Relaxed structures: Sn5O6

In Sn5O6, every Sn atom was replaced by Si or Ge. Each began in the structure of Sn5O6, and the atoms and the lattice relaxed within its symmetry.

Si5O6 (P21/c), relaxed in rev-vdW-DF2 (VASP):
{"group": "P2_1/c", "cell": {"a": 10.746, "b": 4.117, "c": 5.173, "beta": 97.63}, "sites": [["O", "4e", 0.0388, 0.7, 0.3806], ["O", "4e", 0.353, 0.1984, 0.949], ["O", "4e", 0.4327, 0.7029, 0.2088], ["Si", "2b", 0.5, 0, 0], ["Si", "4e", 0.1135, 0.547, 0.6793], ["Si", "4e", 0.2819, 0.0287, 0.6464]]}
